Relaxed structures: Ca3Cu2Al7

In Ca3Cu2Al7, one Cu atom in 6 was replaced by Fe, Pd or Ag. All runs used one cell of 36 atoms, in which the atoms and the lattice relaxed.

Ca3Cu2Al7 (C2/m), relaxed in PBEsol:
{"group": "C2/m", "cell": {"a": 9.59, "b": 5.536, "c": 9.081, "beta": 110.55}, "sites": [["Al", "2d", 0, 0.5, 0.5], ["Al", "4i", 0.0786, 0.5, 0.2302], ["Al", "8j", 0.1742, 0.2469, 0.7696], ["Ca", "2a", 0, 0, 0], ["Ca", "4i", 0.143, 0, 0.4294], ["Cu", "4i", 0.1655, 0.5, 0.9955]]}

Ca3Cu2Al7 (C2/m), relaxed in HSE06:
{"group": "C2/m", "cell": {"a": 9.676, "b": 5.585, "c": 9.179, "beta": 110.52}, "sites": [["Al", "2d", 0, 0.5, 0.5], ["Al", "4i", 0.0792, 0.5, 0.2316], ["Al", "8j", 0.1738, 0.2469, 0.7681], ["Ca", "2a", 0, 0, 0], ["Ca", "4i", 0.1429, 0, 0.4288], ["Cu", "4i", 0.1653, 0.5, 0.9949]]}

Fe substituting for Cu in Ca3Cu2Al7 (C2/m), 1 in 6, spin-polarized, relaxed in PBEsol:
36
Lattice="0 3.1881 -8.5129 8.2885 -4.7876 -0.0021 -8.2885 -4.7876 -0.0021" pbc="T T T"
Cu -5.522 -3.196 -8.471
Fe 0 -3.194 -8.514
Cu 5.522 -3.196 -8.471
Ca -2.781 -1.587 -8.507
Ca 2.781 -1.587 -8.507
Ca 0 3.165 -8.509
Al -4.121 -3.995 -6.55
Al -1.378 -3.99 -6.596
Al 1.378 -3.99 -6.596
Al 4.121 -3.995 -6.55
Al -5.533 -1.577 -6.551
Al 0 -1.606 -6.591
Al 5.533 -1.577 -6.551
Al -1.368 0.775 -6.546
Al 1.368 0.775 -6.546
Ca 0 -6.388 -4.867
Ca -2.764 -1.598 -4.848
Ca 2.764 -1.598 -4.848
Al -5.545 -3.183 -4.241
Al 0 -3.217 -4.241
Al 5.545 -3.183 -4.241
Ca -2.765 -4.776 -3.68
Ca 2.765 -4.776 -3.68
Ca 0 -0.024 -3.678
Al -5.522 -4.809 -1.96
Al 5.522 -4.809 -1.96
Al -4.126 -2.383 -1.959
Al -1.396 -2.385 -1.953
Al 1.396 -2.385 -1.953
Al 4.126 -2.383 -1.959
Al -1.359 -7.171 -1.944
Al 1.359 -7.171 -1.944
Al 0 -4.807 -1.936
Cu -2.725 -7.958 -0.046
Cu 2.725 -7.958 -0.046
Cu 0 -3.236 -0.034

Fe substituting for Cu in Ca3Cu2Al7 (C2/m), 1 in 6, spin-polarized, relaxed in r2SCAN (doubtful):
36
Lattice="0 3.2059 -8.5648 8.3344 -4.8134 -0.0017 -8.3344 -4.8134 -0.0017" pbc="T T T"
Ca -2.81 -1.588 -8.555
Ca 2.81 -1.588 -8.555
Ca 0 3.166 -8.558
Cu -5.552 -3.213 -8.522
Cu 5.552 -3.213 -8.522
Al -4.144 -4.013 -6.595
Al -1.394 -4.014 -6.6
Al 1.394 -4.014 -6.6
Al 4.144 -4.013 -6.595
Al -5.564 -1.586 -6.595
Al 0 -1.603 -6.598
Al 5.564 -1.586 -6.595
Al -1.378 0.78 -6.592
Al 1.378 0.78 -6.592
Ca 0 -6.427 -4.894
Ca -2.785 -1.602 -4.875
Ca 2.785 -1.602 -4.875
Al -5.569 -3.203 -4.277
Al 0 -3.224 -4.265
Al 5.569 -3.203 -4.277
Ca -2.782 -4.802 -3.695
Ca 2.782 -4.802 -3.695
Ca 0 -0.025 -3.694
Al -1.38 -7.219 -1.991
Al 1.38 -7.219 -1.991
Al -5.549 -4.833 -1.965
Al 0 -4.822 -1.983
Al 5.549 -4.833 -1.965
Al -4.15 -2.401 -1.965
Al -1.403 -2.395 -1.959
Al 1.403 -2.395 -1.959
Al 4.15 -2.401 -1.965
Cu -2.721 -7.99 -0.045
Cu 2.721 -7.99 -0.045
Fe 0 -6.42 -0.024
Cu 0 -3.273 -0.037

Fe substituting for Cu in Ca3Cu2Al7 (C2/m), 1 in 6, spin-polarized, relaxed in HSE06 (doubtful):
36
Lattice="0 3.2246 -8.613 8.3855 -4.842 -0.0019 -8.3855 -4.842 -0.0019" pbc="T T T"
Cu -5.588 -3.232 -8.566
Cu 5.588 -3.232 -8.566
Ca -2.832 -1.595 -8.601
Ca 2.832 -1.595 -8.601
Ca 0 3.18 -8.603
Al -4.167 -4.037 -6.621
Al -1.41 -4.043 -6.609
Al 1.41 -4.043 -6.609
Al 4.167 -4.037 -6.621
Al -5.599 -1.595 -6.62
Al 0 -1.604 -6.612
Al 5.599 -1.595 -6.62
Al -1.387 0.782 -6.615
Al 1.387 0.782 -6.615
Ca 0 -6.47 -4.924
Ca -2.805 -1.61 -4.907
Ca 2.805 -1.61 -4.907
Al -5.598 -3.225 -4.306
Al 0 -3.238 -4.294
Al 5.598 -3.225 -4.306
Ca -2.797 -4.832 -3.703
Ca 2.797 -4.832 -3.703
Ca 0 -0.023 -3.703
Al -1.392 -7.264 -2.032
Al 1.392 -7.264 -2.032
Al -5.581 -4.862 -1.988
Al 5.581 -4.862 -1.988
Al 0 -4.848 -2.022
Al -4.174 -2.417 -1.987
Al -1.412 -2.406 -1.985
Al 1.412 -2.406 -1.985
Al 4.174 -2.417 -1.987
Cu -2.739 -8.039 -0.047
Cu 2.739 -8.039 -0.047
Fe 0 -6.462 -0.041
Cu 0 -3.283 -0.042

Pd substituting for Cu in Ca3Cu2Al7 (C2/m), 1 in 6, relaxed in PBEsol:
36
Lattice="0 3.1936 -8.5348 8.3049 -4.7964 -0.0023 -8.3049 -4.7964 -0.0023" pbc="T T T"
Cu -5.537 -3.203 -8.499
Pd 0 -3.205 -8.498
Cu 5.537 -3.203 -8.499
Ca -2.78 -1.595 -8.534
Ca 2.78 -1.595 -8.534
Ca 0 3.179 -8.533
Al -4.133 -4.002 -6.576
Al 4.133 -4.002 -6.576
Al -5.54 -1.585 -6.574
Al 5.54 -1.585 -6.574
Al -1.373 0.781 -6.569
Al 1.373 0.781 -6.569
Al -1.416 -4.017 -6.549
Al 1.416 -4.017 -6.549
Al 0 -1.569 -6.55
Ca 0 -6.405 -4.873
Ca -2.776 -1.597 -4.864
Ca 2.776 -1.597 -4.864
Al -5.541 -3.198 -4.268
Al 0 -3.204 -4.266
Al 5.541 -3.198 -4.268
Ca -2.773 -4.79 -3.676
Ca 2.773 -4.79 -3.676
Ca 0 -0.016 -3.673
Al -1.38 -7.194 -1.995
Al 1.38 -7.194 -1.995
Al -5.538 -4.818 -1.968
Al 0 -4.798 -1.986
Al 5.538 -4.818 -1.968
Al -4.136 -2.386 -1.965
Al -1.403 -2.392 -1.963
Al 1.403 -2.392 -1.963
Al 4.136 -2.386 -1.965
Cu -5.549 -3.191 -0.045
Cu 0 -3.205 -0.038
Cu 5.549 -3.191 -0.045

Pd substituting for Cu in Ca3Cu2Al7 (C2/m), 1 in 6, relaxed in r2SCAN:
36
Lattice="0 3.2062 -8.5846 8.3352 -4.8143 -0.0019 -8.3352 -4.8143 -0.0019" pbc="T T T"
Ca -2.789 -1.601 -8.584
Ca 2.789 -1.601 -8.584
Ca 0 3.193 -8.583
Cu -5.557 -3.214 -8.546
Pd 0 -3.215 -8.546
Cu 5.557 -3.214 -8.546
Al -4.15 -4.016 -6.613
Al -1.42 -4.031 -6.589
Al 1.42 -4.031 -6.589
Al 4.15 -4.016 -6.613
Al -5.56 -1.591 -6.611
Al 0 -1.575 -6.589
Al 5.56 -1.591 -6.611
Al -1.38 0.785 -6.607
Al 1.38 0.785 -6.607
Ca 0 -6.428 -4.897
Ca -2.786 -1.603 -4.89
Ca 2.786 -1.603 -4.89
Al -5.562 -3.209 -4.291
Al 0 -3.217 -4.291
Al 5.562 -3.209 -4.291
Ca -2.783 -4.808 -3.699
Ca 2.783 -4.808 -3.699
Ca 0 -0.016 -3.697
Al -1.387 -7.222 -2.005
Al 1.387 -7.222 -2.005
Al -5.558 -4.836 -1.979
Al 0 -4.813 -1.998
Al 5.558 -4.836 -1.979
Al -4.151 -2.395 -1.977
Al -1.407 -2.4 -1.975
Al 1.407 -2.4 -1.975
Al 4.151 -2.395 -1.977
Cu -5.563 -3.206 -0.046
Cu 0 -3.212 -0.039
Cu 5.563 -3.206 -0.046

Pd substituting for Cu in Ca3Cu2Al7 (C2/m), 1 in 6, relaxed in HSE06:
36
Lattice="0 3.223 -8.6173 8.3799 -4.8399 -0.002 -8.3799 -4.8399 -0.002" pbc="T T T"
Cu -5.587 -3.232 -8.575
Pd 0 -3.233 -8.576
Cu 5.587 -3.232 -8.575
Ca -2.8 -1.612 -8.617
Ca 2.8 -1.612 -8.617
Ca 0 3.213 -8.615
Al -1.426 -4.053 -6.617
Al 1.426 -4.053 -6.617
Al -4.17 -4.037 -6.624
Al 4.17 -4.037 -6.624
Al -5.593 -1.599 -6.623
Al 0 -1.585 -6.617
Al 5.593 -1.599 -6.623
Al -1.387 0.787 -6.617
Al 1.387 0.787 -6.617
Ca 0 -6.462 -4.92
Ca -2.8 -1.612 -4.917
Ca 2.8 -1.612 -4.917
Al -5.595 -3.224 -4.304
Al 0 -3.237 -4.311
Al 5.595 -3.224 -4.304
Ca -2.796 -4.833 -3.708
Ca 2.796 -4.833 -3.708
Ca 0 -0.017 -3.705
Al -1.392 -7.259 -2.01
Al 1.392 -7.259 -2.01
Al -5.59 -4.864 -2.001
Al 5.59 -4.864 -2.001
Al 0 -4.84 -2.002
Al -4.173 -2.403 -2
Al -1.416 -2.415 -1.999
Al 1.416 -2.415 -1.999
Al 4.173 -2.403 -2
Cu -5.582 -3.229 -0.05
Cu 0 -3.217 -0.042
Cu 5.582 -3.229 -0.05

Ag substituting for Cu in Ca3Cu2Al7 (C2/m), 1 in 6, relaxed in PBEsol:
36
Lattice="0 3.198 -8.5558 8.3192 -4.8037 -0.0025 -8.3192 -4.8037 -0.0025" pbc="T T T"
Ca -2.801 -1.589 -8.557
Ca 2.801 -1.589 -8.557
Cu -5.543 -3.207 -8.522
Ag 0 -3.215 -8.509
Cu 5.543 -3.207 -8.522
Al -4.142 -4.011 -6.601
Al 4.142 -4.011 -6.601
Al -5.546 -1.589 -6.599
Al 5.546 -1.589 -6.599
Al -1.376 0.786 -6.597
Al 1.376 0.786 -6.597
Al -1.439 -4.034 -6.497
Al 1.439 -4.034 -6.497
Al 0 -1.547 -6.501
Ca 0 -6.421 -4.897
Ca -2.785 -1.598 -4.878
Ca 2.785 -1.598 -4.878
Al -5.539 -3.209 -4.296
Al 0 -3.195 -4.266
Al 5.539 -3.209 -4.296
Ca -2.784 -4.8 -3.674
Ca 2.784 -4.8 -3.674
Ca 0 -0.011 -3.67
Al -1.39 -7.21 -2.062
Al 1.39 -7.21 -2.062
Al -5.548 -4.823 -1.968
Al 0 -4.8 -2.047
Al 5.548 -4.823 -1.968
Al -4.145 -2.391 -1.965
Al -1.406 -2.396 -1.958
Al 1.406 -2.396 -1.958
Al 4.145 -2.391 -1.965
Cu -2.724 -7.979 -0.049
Cu 2.724 -7.979 -0.049
Cu 0 -3.252 -0.039
Ca 0 -0.035 -0.001

Ag substituting for Cu in Ca3Cu2Al7 (C2/m), 1 in 6, relaxed in r2SCAN:
36
Lattice="0 3.2108 -8.609 8.3494 -4.8215 -0.002 -8.3494 -4.8215 -0.002" pbc="T T T"
Cu -5.563 -3.219 -8.572
Ag 0 -3.224 -8.562
Cu 5.563 -3.219 -8.572
Ca -2.811 -1.594 -8.61
Ca 2.811 -1.594 -8.61
Al -4.158 -4.024 -6.639
Al 4.158 -4.024 -6.639
Al -5.566 -1.595 -6.638
Al 5.566 -1.595 -6.638
Al -1.382 0.789 -6.636
Al 1.382 0.789 -6.636
Al -1.445 -4.049 -6.54
Al 1.445 -4.049 -6.54
Al 0 -1.551 -6.542
Ca 0 -6.443 -4.925
Ca -2.794 -1.604 -4.906
Ca 2.794 -1.604 -4.906
Al -5.561 -3.219 -4.321
Al 0 -3.21 -4.295
Al 5.561 -3.219 -4.321
Ca -2.794 -4.817 -3.698
Ca 2.794 -4.817 -3.698
Ca 0 -0.011 -3.695
Al -1.399 -7.238 -2.072
Al 1.399 -7.238 -2.072
Al 0 -4.813 -2.06
Al -5.567 -4.841 -1.979
Al 5.567 -4.841 -1.979
Al -4.159 -2.401 -1.978
Al -1.41 -2.404 -1.971
Al 1.41 -2.404 -1.971
Al 4.159 -2.401 -1.978
Cu -2.742 -8.012 -0.05
Cu 2.742 -8.012 -0.05
Cu 0 -3.256 -0.041
Ca 0 -0.034 -0.001

Ag substituting for Cu in Ca3Cu2Al7 (C2/m), 1 in 6, relaxed in HSE06:
36
Lattice="0 3.228 -8.6481 8.3942 -4.8476 -0.0021 -8.3942 -4.8476 -0.0021" pbc="T T T"
Cu -5.592 -3.237 -8.608
Ag 0 -3.241 -8.596
Cu 5.592 -3.237 -8.608
Ca -2.826 -1.603 -8.649
Ca 2.826 -1.603 -8.649
Al -4.18 -4.046 -6.655
Al 4.18 -4.046 -6.655
Al -5.598 -1.604 -6.655
Al 5.598 -1.604 -6.655
Al -1.39 0.793 -6.652
Al 1.39 0.793 -6.652
Al -1.454 -4.073 -6.562
Al 1.454 -4.073 -6.562
Al 0 -1.558 -6.565
Ca 0 -6.478 -4.952
Ca -2.809 -1.612 -4.936
Ca 2.809 -1.612 -4.936
Al -5.591 -3.236 -4.339
Al 0 -3.228 -4.318
Al 5.591 -3.236 -4.339
Ca -2.807 -4.843 -3.708
Ca 2.807 -4.843 -3.708
Ca 0 -0.012 -3.706
Al -1.404 -7.276 -2.088
Al 1.404 -7.276 -2.088
Al 0 -4.842 -2.075
Al -5.599 -4.869 -2.003
Al 5.599 -4.869 -2.003
Al -4.181 -2.41 -2.002
Al -1.42 -2.417 -1.996
Al 1.42 -2.417 -1.996
Al 4.181 -2.41 -2.002
Cu -2.761 -8.057 -0.054
Cu 2.761 -8.057 -0.054
Cu 0 -3.27 -0.045
Ca 0 -0.034 -0.001
